Crystal record: Pb3HgSTe3 (P3m1)

This crystal was built from Cd3HgSTe3 (P3m1; itself made from CdTe by substitution) by replacing Cd by Mg, then replacing Mg by Pb.

Method
The geometry is from PBEsol (VASP, 500 eV cutoff) under symmetry constraints. Values from the machine-learned potential PET-OMat-S and PBE (Quantum ESPRESSO) follow a separate relaxation.

Computing times, on virtual CPUs of a shared server
Method | k-points | One run
PBEsol (VASP) | 8×8×2 | not given
PBE (Quantum ESPRESSO) | 8×8×2 | 1.7 min on 6 CPUs
r2SCAN (GPAW) | 8×8×2 | not given
HSE03 (VASP) | 5×5×1 | not given
PET-OMat-S | n/a | under 1 s on 1 CPU
One run is the wall time to compute the 8-atom cell from scratch, at fixed geometry with those k-points, plus any analysis of its bands, orbitals and charges, which differs between methods.

The cell's proportions changed by 33% as it relaxed. The density of states is a broadened average over interpolated bands, and can be 20% or more from the value at the Fermi level itself. The orbitals' densities at the program's own Fermi level add up to more than the PBEsol density of states. Two such values in three are over 10% too low, and some by half. The formation energy's elemental references include the S8 molecule.

Structure
{"space_group": "P3m1 (No. 156)", "abc_angstrom": [5.206, 5.206, 12.583], "angles": [90, 90, 120], "sites": [["S", "1b", 0.3333, 0.6667, 0.7855], ["Pb", "1b", 0.3333, 0.6667, 0.0127], ["Pb", "1c", 0.6667, 0.3333, 0.782], ["Pb", "1b", 0.3333, 0.6667, 0.5373], ["Te", "1c", 0.6667, 0.3333, 0.53], ["Te", "1b", 0.3333, 0.6667, 0.2846], ["Te", "1c", 0.6667, 0.3333, 0.0379], ["Hg", "1c", 0.6667, 0.3333, 0.28]]}

Stability
At 0 K, PET-OMat-S finds a vibration that is very soft or unstable.

Properties
Formation energy (eV/atom): PBEsol gives −0.171, PET-OMat-S gives −0.250, PBE gives −0.234
Volume per atom (Å³): PBEsol gives 36.92, PET-OMat-S gives 40.29, PBE gives 39.70
Bulk modulus (GPa): PET-OMat-S gives 21
Density of states at E_F (states/eV per atom): PBEsol gives 0.19, PBE gives 0.21

It has no band gap in PBEsol. With 11×11×3 k-points in place of 8×8×2, PBEsol gives a density of states at E_F of 0.15 states/eV per atom.